Relaxed structures from a DFT study of interstitial Mg in ZnO (P63mc)

They can include metastable forms and reference structures, such as a clean host or a free molecule. Learned potentials proposed many of the starting structures, and made any amorphous part.

A periodic cell (MgO36Zn36, charge +2), relaxed in r2SCAN:
73
Lattice="9.7064 0 0 4.8532 8.406 0 0 0 10.4233" pbc="T T T"
Zn 8.076 4.661 0.003
Zn 12.911 7.454 0.018
Zn 1.784 1.029 1.733
O 3.378 1.95 1.801
O 6.346 1.919 1.872
O 4.837 4.536 1.873
O 11.3 4.63 1.967
O 8.089 4.667 1.978
O 9.663 7.468 1.967
O 12.964 7.484 2.033
O 9.684 1.72 2.052
O 6.337 7.523 2.05
Zn 7.83 0.979 2.457
Zn 4.766 6.293 2.457
Zn 4.814 0.911 2.613
Zn 3.198 3.712 2.614
Zn 6.478 3.739 2.582
Zn 9.688 3.681 2.608
Zn 8.036 6.543 2.607
Zn 11.274 6.506 2.57
Mg 0.224 0.129 3.512
O 8.238 0.887 4.47
O 6.492 3.747 4.543
O 11.321 6.535 4.537
O 4.888 6.691 4.471
O 4.876 0.948 4.569
O 3.26 3.748 4.569
O 9.716 3.735 4.573
O 8.095 6.544 4.572
O 1.553 0.894 4.687
Zn 6.536 1.865 5.136
Zn 4.884 4.727 5.135
Zn 3.212 1.854 5.174
Zn 8.111 4.682 5.196
Zn 11.333 4.681 5.191
Zn 9.721 7.473 5.191
Zn 12.871 7.431 5.266
Zn 9.745 1.996 5.407
Zn 6.602 7.439 5.406
O 6.509 1.863 7.1
O 4.868 4.704 7.1
O 3.226 1.861 7.174
O 8.1 4.672 7.163
O 11.301 4.679 7.155
O 9.702 7.446 7.155
O 12.926 7.463 7.197
O 9.712 1.866 7.328
O 6.473 7.47 7.328
Zn 4.882 0.92 7.691
Zn 6.47 3.735 7.729
Zn 3.239 3.765 7.691
Zn 8.06 0.915 7.828
Zn 9.703 3.776 7.846
Zn 4.821 6.521 7.829
Zn 8.125 6.507 7.845
Zn 11.299 6.524 7.83
Zn 1.647 0.944 7.891
O 4.887 0.888 9.671
O 6.484 3.743 9.711
O 3.213 3.787 9.671
O 8.053 0.903 9.81
O 9.699 3.735 9.823
O 4.81 6.521 9.81
O 8.087 6.529 9.822
O 11.313 6.531 9.804
O 1.626 0.937 9.957
Zn 3.381 1.951 10.2
Zn 6.431 1.889 10.32
Zn 4.852 4.624 10.321
Zn 9.61 1.89 10.365
Zn 11.33 4.666 10.414
Zn 6.444 7.374 10.364
Zn 9.707 7.478 10.414

A periodic cell (MgO36Zn36, charge +2), relaxed in r2SCAN:
73
Lattice="9.7064 0 0 4.8532 8.406 0 0 0 10.4233" pbc="T T T"
Zn 9.719 1.873 0.025
Zn 6.475 7.468 0.028
Zn 12.956 7.477 0.028
O 3.378 1.942 1.844
O 6.33 1.945 1.846
O 4.854 4.505 1.851
O 8.091 4.66 1.972
O 11.324 4.665 1.969
O 9.701 7.466 1.969
O 9.711 1.737 2.084
O 6.361 7.522 2.085
O 13.042 7.525 2.083
Zn 1.866 1.053 2.381
Zn 7.849 1.065 2.387
Zn 4.839 6.25 2.428
Zn 4.854 0.904 2.61
Zn 3.212 3.736 2.608
Zn 6.49 3.74 2.61
Zn 9.707 3.716 2.592
Zn 8.075 6.531 2.59
Zn 11.325 6.536 2.592
Mg 0.002 0.003 3.507
O 1.53 0.879 4.479
O 8.186 0.879 4.482
O 4.851 6.652 4.492
O 4.859 0.937 4.569
O 3.243 3.738 4.568
O 6.475 3.739 4.57
O 9.711 3.743 4.559
O 8.098 6.534 4.557
O 11.316 6.532 4.56
Zn 3.207 1.852 5.169
Zn 6.515 1.852 5.172
Zn 4.861 4.711 5.178
Zn 8.104 4.677 5.208
Zn 11.322 4.674 5.207
Zn 9.707 7.465 5.207
Zn 9.716 1.985 5.341
Zn 6.581 7.42 5.341
Zn 12.836 7.421 5.342
O 3.202 1.848 7.132
O 6.501 1.849 7.135
O 4.852 4.701 7.138
O 8.109 4.679 7.173
O 11.301 4.678 7.172
O 9.703 7.445 7.171
O 9.705 1.861 7.255
O 6.468 7.469 7.255
O 12.935 7.47 7.256
Zn 4.85 0.924 7.713
Zn 3.226 3.735 7.72
Zn 6.475 3.736 7.721
Zn 1.622 0.932 7.879
Zn 8.078 0.932 7.879
Zn 9.705 3.751 7.86
Zn 4.846 6.528 7.871
Zn 8.104 6.523 7.863
Zn 11.299 6.522 7.861
O 4.863 0.908 9.688
O 3.221 3.753 9.694
O 6.501 3.753 9.696
O 9.717 3.725 9.836
O 8.083 6.547 9.838
O 11.348 6.552 9.836
O 1.631 0.935 9.863
O 8.096 0.94 9.861
O 4.859 6.536 9.851
Zn 3.3 1.901 10.279
Zn 6.428 1.9 10.281
Zn 4.862 4.618 10.288
Zn 8.089 4.666 10.413
Zn 11.346 4.673 10.409
Zn 9.717 7.487 10.408

A periodic cell (MgO70Zn70, charge +2), relaxed in r2SCAN:
141
Lattice="9.7064 5.604 -5.2116 3.2355 11.208 5.2116 11.3242 -2.802 5.2116" pbc="T T T"
Zn 11.532 6.657 -3.442
O 8.156 4.709 -3.185
O 11.178 4.732 -3.167
O 9.688 7.314 -3.165
Zn 6.471 3.736 -2.624
Mg 9.894 5.712 -1.735
O 9.724 3.873 -0.759
O 8.217 6.484 -0.758
O 6.457 3.727 -0.653
O 16.122 3.734 -0.671
O 11.296 12.093 -0.671
O 12.929 3.726 -0.62
O 19.354 3.726 -0.598
O 11.233 6.484 -0.556
O 14.532 6.544 -0.642
O 9.692 9.332 -0.62
O 12.935 9.312 -0.641
O 12.905 14.896 -0.598
O 1.64 0.946 -0.458
Zn 3.408 1.967 -0.201
Zn 17.704 4.712 -0.101
Zn 12.934 12.974 -0.102
Zn 6.495 1.859 -0.012
Zn 9.721 1.938 -0.035
Zn 12.944 1.857 0.004
Zn 4.858 4.694 -0.012
Zn 14.542 4.686 -0.003
Zn 6.54 7.448 -0.033
Zn 12.885 7.439 -0.032
Zn 16.145 7.482 0.008
Zn 11.33 10.249 -0.002
Zn 14.554 10.24 0.009
Zn 8.082 10.28 0.004
Zn 8.019 4.629 0.054
Zn 11.426 4.631 0.176
Zn 9.725 7.579 0.177
O 3.426 1.977 1.826
O 9.713 1.905 1.937
O 16.206 1.89 1.947
O 17.628 4.769 1.89
O 6.507 7.458 1.939
O 12.945 12.882 1.89
O 9.74 13.09 1.947
O 4.777 -0.924 1.97
O 6.493 1.876 1.954
O 12.921 1.877 1.98
O 1.588 4.598 1.97
O 4.871 4.685 1.954
O 8.079 4.664 1.986
O 14.5 4.684 1.972
O 19.419 7.431 2.007
O 12.913 7.455 1.961
O 16.139 7.488 1.979
O 11.307 10.215 1.972
O 14.554 10.232 1.98
O 8.087 10.251 1.98
O 17.785 10.268 2.025
O 16.146 13.101 2.007
O 11.304 4.655 2.088
O 9.685 7.46 2.088
Zn 19.125 3.816 2.436
Zn 12.868 14.654 2.435
Zn 14.566 0.969 2.536
Zn 8.124 12.129 2.537
Zn 4.904 0.929 2.608
Zn 11.306 0.945 2.602
Zn 8.108 0.955 2.583
Zn 6.451 3.724 2.621
Zn 16.091 3.744 2.599
Zn 3.256 3.781 2.609
Zn 4.882 6.543 2.583
Zn 14.533 6.548 2.619
Zn 21.017 6.466 2.63
Zn 17.748 6.603 2.63
Zn 6.472 9.318 2.601
Zn 12.937 9.311 2.619
Zn 16.17 9.335 2.647
Zn 19.41 9.322 2.621
Zn 11.288 12.063 2.599
Zn 14.593 12.069 2.63
Zn 17.779 12.147 2.622
Zn 16.11 14.968 2.629
Zn 9.671 3.73 2.674
Zn 12.941 3.718 2.668
Zn 8.068 6.509 2.675
Zn 11.33 6.539 2.668
Zn 9.691 9.347 2.669
O 14.563 1.01 4.514
O 8.157 12.105 4.514
O 11.298 0.933 4.595
O 8.072 0.976 4.558
O 6.473 3.736 4.585
O 9.697 3.74 4.633
O 12.958 3.734 4.631
O 16.224 3.754 4.566
O 4.883 6.502 4.558
O 8.089 6.525 4.633
O 11.333 6.541 4.632
O 14.568 6.538 4.6
O 17.796 6.522 4.599
O 6.459 9.316 4.594
O 12.947 9.345 4.6
O 16.164 9.331 4.628
O 19.395 9.337 4.604
O 9.713 9.352 4.632
O 14.547 12.149 4.599
O 17.784 12.126 4.604
O 21.023 12.137 4.583
O 11.363 12.171 4.565
Zn 11.231 -0.914 5.161
Zn 9.681 1.88 5.244
Zn 12.928 1.857 5.209
Zn 11.328 4.67 5.228
Zn 14.59 4.673 5.218
Zn 6.471 7.443 5.244
Zn 9.71 7.471 5.229
Zn 12.953 7.477 5.228
Zn 4.825 10.181 5.159
Zn 8.074 10.266 5.208
Zn 11.342 10.296 5.217
Zn 17.781 10.265 5.243
Zn 21.032 10.261 5.173
Zn 19.404 13.082 5.173
Zn 22.62 13.058 5.207
Zn 8.072 4.658 5.268
Zn 16.177 7.463 5.254
Zn 14.552 10.277 5.253
O 14.559 4.644 7.2
O 11.313 4.652 7.206
O 9.686 7.47 7.206
O 12.932 7.466 7.213
O 11.302 10.286 7.2
O 17.787 10.268 7.243
O 16.164 7.471 7.255
O 14.552 10.262 7.255
Zn 12.924 3.687 7.773
Zn 11.306 6.526 7.806
Zn 14.53 6.509 7.818
Zn 9.656 9.347 7.773
Zn 12.903 9.328 7.818
Zn 16.172 9.336 7.879

A periodic cell (MgO70Zn70, charge +2), relaxed in r2SCAN:
141
Lattice="9.7064 5.604 -5.2116 3.2355 11.208 5.2116 11.3242 -2.802 5.2116" pbc="T T T"
O 8.214 4.746 -3.118
O 11.201 4.737 -3.128
O 9.71 7.328 -3.126
Zn 11.609 6.688 -2.813
Zn 6.502 3.757 -2.61
Mg 9.706 5.61 -1.738
O 16.138 3.734 -0.66
O 9.703 3.846 -0.738
O 8.182 6.485 -0.737
O 11.227 6.48 -0.735
O 11.306 12.109 -0.659
O 1.634 0.935 -0.561
O 6.453 3.727 -0.643
O 12.944 3.723 -0.629
O 14.528 6.538 -0.647
O 9.699 9.348 -0.629
O 12.927 9.311 -0.646
O 19.389 3.75 -0.545
O 12.942 14.916 -0.549
Zn 3.302 1.904 -0.118
Zn 17.721 4.724 -0.107
Zn 12.954 12.988 -0.105
Zn 6.482 1.854 -0.016
Zn 9.721 1.911 -0.024
Zn 12.95 1.856 0.014
Zn 4.845 4.686 -0.015
Zn 14.555 4.679 0.005
Zn 12.9 7.447 -0.026
Zn 6.516 7.462 -0.026
Zn 16.143 7.481 0.013
Zn 14.551 10.239 0.012
Zn 8.084 10.286 0.015
Zn 11.333 10.266 0.005
Zn 7.986 4.616 0.101
Zn 11.414 4.618 0.113
Zn 9.708 7.577 0.114
O 9.735 1.903 1.947
O 3.431 1.979 1.88
O 17.599 4.795 1.891
O 12.899 7.447 1.943
O 6.515 7.477 1.946
O 12.952 12.848 1.891
O 4.806 -0.924 1.971
O 6.522 1.891 1.953
O 12.937 1.871 1.99
O 16.216 1.89 1.975
O 1.605 4.625 1.972
O 4.897 4.701 1.954
O 8.097 4.675 2.016
O 11.309 4.673 2.029
O 14.492 4.685 1.976
O 19.418 7.441 2.001
O 9.702 7.456 2.029
O 16.123 7.491 1.982
O 11.303 10.209 1.976
O 14.548 10.218 1.981
O 8.09 10.267 1.991
O 17.791 10.268 2.014
O 9.745 13.102 1.976
O 16.156 13.091 2.001
Zn 19.133 3.906 2.4
Zn 12.936 14.618 2.414
Zn 4.954 0.929 2.598
Zn 11.322 0.933 2.619
Zn 8.128 0.957 2.583
Zn 14.579 0.953 2.571
Zn 6.465 3.733 2.637
Zn 16.082 3.745 2.609
Zn 3.281 3.821 2.598
Zn 14.521 6.547 2.625
Zn 21.031 6.499 2.615
Zn 4.891 6.56 2.583
Zn 17.744 6.629 2.631
Zn 6.47 9.336 2.618
Zn 12.93 9.302 2.625
Zn 16.176 9.34 2.642
Zn 19.414 9.328 2.625
Zn 8.116 12.149 2.571
Zn 11.284 12.055 2.609
Zn 14.612 12.053 2.631
Zn 17.789 12.142 2.627
Zn 16.144 14.958 2.615
Zn 9.702 3.732 2.668
Zn 12.926 3.719 2.659
Zn 8.083 6.536 2.669
Zn 11.325 6.537 2.675
Zn 9.685 9.334 2.66
O 14.56 0.972 4.548
O 8.125 12.121 4.548
O 11.305 0.912 4.612
O 8.071 0.987 4.558
O 6.474 3.737 4.596
O 9.714 3.742 4.628
O 12.946 3.738 4.626
O 16.206 3.754 4.576
O 4.891 6.495 4.559
O 8.101 6.534 4.628
O 11.343 6.547 4.635
O 14.556 6.541 4.601
O 17.801 6.531 4.597
O 6.448 9.327 4.61
O 9.712 9.34 4.627
O 12.942 9.336 4.601
O 16.171 9.337 4.62
O 19.412 9.343 4.604
O 17.798 12.137 4.605
O 11.355 12.158 4.577
O 14.556 12.151 4.596
O 21.054 12.154 4.637
Zn 11.327 -0.941 5.237
Zn 9.694 1.873 5.234
Zn 12.93 1.858 5.204
Zn 14.574 4.677 5.228
Zn 6.474 7.451 5.234
Zn 16.172 7.465 5.242
Zn 4.853 10.265 5.236
Zn 8.076 10.267 5.204
Zn 11.337 10.282 5.229
Zn 14.551 10.272 5.243
Zn 17.793 10.271 5.232
Zn 21.041 10.266 5.202
Zn 19.412 13.086 5.202
Zn 8.085 4.663 5.252
Zn 11.33 4.681 5.254
Zn 9.721 7.467 5.254
Zn 12.96 7.483 5.276
Zn 22.659 13.081 5.251
O 11.318 4.673 7.227
O 14.565 4.666 7.214
O 9.706 7.463 7.227
O 16.172 7.468 7.229
O 11.324 10.281 7.215
O 14.555 10.269 7.23
O 17.798 10.275 7.217
O 12.951 7.478 7.255
Zn 12.933 3.711 7.787
Zn 9.68 9.343 7.786
Zn 16.179 9.338 7.845
Zn 11.328 6.539 7.861
Zn 14.561 6.528 7.866
Zn 12.935 9.346 7.868

A periodic cell (MgO36Zn36, charge +2), relaxed in HSE06:
73
Lattice="9.7064 0 0 4.8532 8.406 0 0 0 10.4233" pbc="T T T"
Zn 8.07 4.658 0.003
Zn 1.776 1.022 1.734
O 3.365 1.941 1.806
O 6.362 1.911 1.88
O 4.838 4.551 1.88
O 9.687 1.729 2.047
O 11.301 4.635 1.965
O 8.085 4.666 1.982
O 6.343 7.519 2.046
O 9.666 7.466 1.965
O 12.96 7.48 2.014
Zn 7.848 0.973 2.455
Zn 4.77 6.306 2.454
Zn 4.815 0.911 2.604
Zn 3.199 3.712 2.604
Zn 6.475 3.736 2.585
Zn 9.69 3.69 2.613
Zn 8.043 6.544 2.613
Zn 11.275 6.508 2.58
Mg 0.227 0.131 3.515
O 8.233 0.897 4.469
O 6.485 3.744 4.547
O 11.327 6.538 4.546
O 4.895 6.681 4.469
O 4.874 0.943 4.562
O 3.254 3.748 4.562
O 9.71 3.734 4.58
O 8.09 6.54 4.58
O 1.555 0.897 4.693
Zn 6.523 1.866 5.143
Zn 4.878 4.716 5.142
Zn 3.216 1.856 5.169
Zn 8.102 4.677 5.199
Zn 11.328 4.681 5.183
Zn 12.884 7.438 5.246
Zn 9.718 7.469 5.183
Zn 9.745 1.99 5.397
Zn 6.596 7.443 5.395
O 6.507 1.86 7.107
O 4.866 4.703 7.107
O 3.219 1.857 7.17
O 8.103 4.675 7.17
O 11.304 4.68 7.151
O 9.706 7.447 7.151
O 12.932 7.464 7.182
O 9.71 1.87 7.321
O 6.477 7.471 7.321
Zn 4.876 0.921 7.694
Zn 6.473 3.736 7.734
Zn 3.237 3.759 7.694
Zn 8.064 0.913 7.833
Zn 4.824 6.524 7.832
Zn 11.308 6.527 7.831
Zn 1.641 0.945 7.893
Zn 9.708 3.778 7.855
Zn 8.128 6.513 7.854
O 4.883 0.895 9.673
O 6.479 3.74 9.715
O 3.217 3.781 9.673
O 8.054 0.91 9.816
O 9.694 3.734 9.832
O 4.816 6.519 9.816
O 8.082 6.526 9.831
O 11.306 6.527 9.808
O 1.633 0.941 9.969
Zn 3.383 1.953 10.205
Zn 6.427 1.889 10.321
Zn 4.85 4.621 10.321
Zn 9.615 1.888 10.357
Zn 11.329 4.66 10.408
Zn 6.445 7.38 10.357
Zn 9.701 7.481 10.408
Zn 12.909 7.452 10.418

A periodic cell (MgO36Zn36, charge +1, net moment 1 μB), relaxed in HSE06:
73
Lattice="9.7064 0 0 4.8532 8.406 0 0 0 10.4233" pbc="T T T"
Zn 9.712 1.865 0.022
Zn 6.469 7.467 0.025
Zn 12.948 7.471 0.022
O 3.369 1.942 1.856
O 6.344 1.942 1.856
O 4.856 4.521 1.857
O 8.093 4.664 1.974
O 11.327 4.668 1.973
O 9.705 7.47 1.972
O 9.712 1.745 2.08
O 6.37 7.525 2.08
O 13.04 7.526 2.076
Zn 1.857 1.056 2.39
Zn 7.86 1.063 2.392
Zn 4.844 6.266 2.421
Zn 4.857 0.91 2.607
Zn 3.219 3.742 2.604
Zn 6.49 3.744 2.605
Zn 9.71 3.721 2.599
Zn 8.081 6.535 2.598
Zn 11.328 6.539 2.599
Mg 0.004 0.004 3.503
O 1.527 0.877 4.483
O 8.188 0.878 4.483
O 4.852 6.649 4.486
O 4.857 0.933 4.569
O 3.239 3.737 4.567
O 6.474 3.737 4.568
O 9.71 3.745 4.569
O 8.1 6.531 4.567
O 11.316 6.532 4.568
Zn 3.208 1.851 5.167
Zn 6.509 1.851 5.166
Zn 4.858 4.705 5.17
Zn 8.101 4.674 5.211
Zn 11.322 4.675 5.21
Zn 9.709 7.464 5.21
Zn 9.714 1.981 5.328
Zn 6.575 7.419 5.326
Zn 12.843 7.421 5.326
O 3.208 1.85 7.133
O 6.5 1.85 7.133
O 4.854 4.699 7.134
O 9.709 1.868 7.247
O 8.109 4.678 7.178
O 11.307 4.679 7.177
O 9.706 7.447 7.177
O 6.476 7.468 7.244
O 12.938 7.47 7.244
Zn 4.854 0.925 7.723
Zn 3.23 3.736 7.726
Zn 6.476 3.736 7.726
Zn 1.624 0.932 7.869
Zn 8.084 0.935 7.866
Zn 9.707 3.753 7.862
Zn 4.851 6.53 7.86
Zn 8.106 6.524 7.863
Zn 11.305 6.525 7.861
O 4.858 0.911 9.697
O 3.221 3.748 9.699
O 6.494 3.748 9.699
O 9.711 3.72 9.838
O 4.854 6.533 9.844
O 8.079 6.543 9.839
O 11.338 6.543 9.837
O 1.627 0.933 9.856
O 8.088 0.936 9.853
Zn 3.292 1.897 10.293
Zn 6.425 1.898 10.292
Zn 4.859 4.617 10.295
Zn 8.083 4.662 10.413
Zn 11.341 4.663 10.412
Zn 9.709 7.486 10.411

A periodic cell (MgO36Zn36, charge +2), relaxed in DD-RSH-CAM:
73
Lattice="9.7064 0 0 4.8532 8.406 0 0 0 10.4233" pbc="T T T"
Zn 8.072 4.659 0.004
Zn 1.773 1.021 1.721
O 3.364 1.94 1.809
O 6.367 1.908 1.885
O 4.838 4.557 1.886
O 9.692 1.722 2.047
O 11.301 4.633 1.969
O 8.082 4.664 1.986
O 6.341 7.529 2.046
O 9.665 7.468 1.969
O 12.962 7.481 2.012
Zn 7.863 0.972 2.446
Zn 4.776 6.321 2.446
Zn 4.82 0.916 2.597
Zn 3.205 3.713 2.597
Zn 6.469 3.733 2.582
Zn 9.69 3.692 2.614
Zn 8.045 6.542 2.614
Zn 11.277 6.509 2.577
Mg 0.241 0.138 3.522
O 8.245 0.888 4.46
O 6.482 3.741 4.548
O 11.326 6.538 4.545
O 4.893 6.695 4.461
O 4.869 0.941 4.561
O 3.251 3.745 4.561
O 9.71 3.736 4.583
O 8.092 6.538 4.583
O 1.545 0.891 4.701
Zn 6.517 1.864 5.143
Zn 4.873 4.711 5.143
Zn 3.214 1.855 5.176
Zn 8.1 4.675 5.2
Zn 11.326 4.681 5.186
Zn 12.885 7.439 5.244
Zn 9.718 7.467 5.186
Zn 9.739 1.987 5.393
Zn 6.591 7.439 5.392
O 6.503 1.86 7.107
O 4.864 4.699 7.107
O 3.221 1.858 7.177
O 8.098 4.673 7.173
O 11.306 4.676 7.156
O 9.705 7.45 7.156
O 12.935 7.466 7.185
O 9.709 1.871 7.322
O 6.477 7.47 7.322
Zn 4.875 0.92 7.702
Zn 6.473 3.736 7.738
Zn 3.236 3.759 7.702
Zn 8.062 0.916 7.828
Zn 9.705 3.778 7.848
Zn 4.827 6.521 7.827
Zn 8.126 6.513 7.847
Zn 11.309 6.527 7.818
Zn 1.638 0.944 7.884
O 4.883 0.897 9.681
O 6.477 3.739 9.722
O 3.22 3.779 9.681
O 8.057 0.909 9.812
O 9.695 3.735 9.826
O 4.817 6.521 9.811
O 8.084 6.526 9.826
O 11.309 6.528 9.798
O 1.63 0.94 9.975
Zn 3.378 1.95 10.217
Zn 6.431 1.886 10.326
Zn 4.85 4.625 10.326
Zn 9.615 1.89 10.353
Zn 11.327 4.664 10.409
Zn 6.446 7.38 10.353
Zn 9.703 7.476 10.408
Zn 12.908 7.452 10.414

A periodic cell (MgO36Zn36, charge +1, net moment 1 μB), relaxed in DD-RSH-CAM:
73
Lattice="9.7064 0 0 4.8532 8.406 0 0 0 10.4233" pbc="T T T"
Zn 9.709 1.863 0.014
Zn 6.469 7.468 0.016
Zn 12.946 7.47 0.014
O 3.364 1.94 1.863
O 6.349 1.94 1.863
O 4.857 4.526 1.863
O 8.093 4.667 1.979
O 11.326 4.668 1.977
O 9.708 7.471 1.977
O 9.71 1.738 2.082
O 6.364 7.532 2.081
O 13.05 7.531 2.078
Zn 1.846 1.056 2.391
Zn 7.868 1.058 2.391
Zn 4.851 6.277 2.41
Zn 4.856 0.917 2.598
Zn 3.225 3.742 2.596
Zn 6.486 3.742 2.596
Zn 9.709 3.722 2.603
Zn 8.082 6.539 2.602
Zn 11.332 6.54 2.601
Mg 0.005 0.005 3.52
O 1.522 0.875 4.477
O 8.191 0.875 4.475
O 4.854 6.654 4.475
O 4.856 0.929 4.565
O 3.236 3.736 4.564
O 6.476 3.736 4.564
O 9.708 3.742 4.574
O 8.098 6.531 4.572
O 11.318 6.532 4.572
Zn 3.217 1.855 5.17
Zn 6.498 1.854 5.169
Zn 4.856 4.694 5.171
Zn 8.099 4.673 5.211
Zn 11.319 4.673 5.21
Zn 9.708 7.462 5.21
Zn 9.711 1.971 5.321
Zn 6.566 7.421 5.318
Zn 12.852 7.421 5.317
O 3.211 1.851 7.135
O 6.501 1.851 7.134
O 4.856 4.699 7.134
O 9.71 1.869 7.245
O 8.107 4.677 7.18
O 11.31 4.678 7.179
O 6.476 7.469 7.242
O 9.708 7.452 7.179
O 12.941 7.47 7.241
Zn 4.856 0.925 7.73
Zn 3.232 3.737 7.732
Zn 6.478 3.737 7.732
Zn 1.626 0.934 7.863
Zn 8.085 0.935 7.862
Zn 9.709 3.754 7.857
Zn 4.854 6.531 7.857
Zn 8.107 6.526 7.857
Zn 11.309 6.526 7.855
O 4.856 0.912 9.705
O 3.221 3.745 9.707
O 6.49 3.745 9.707
O 9.709 3.72 9.837
O 4.854 6.533 9.845
O 8.079 6.542 9.837
O 11.336 6.542 9.834
O 1.625 0.933 9.854
O 8.087 0.934 9.852
Zn 3.288 1.895 10.3
Zn 6.425 1.895 10.3
Zn 4.856 4.617 10.301
Zn 8.082 4.662 10.414
Zn 11.336 4.663 10.413
Zn 9.708 7.482 10.412
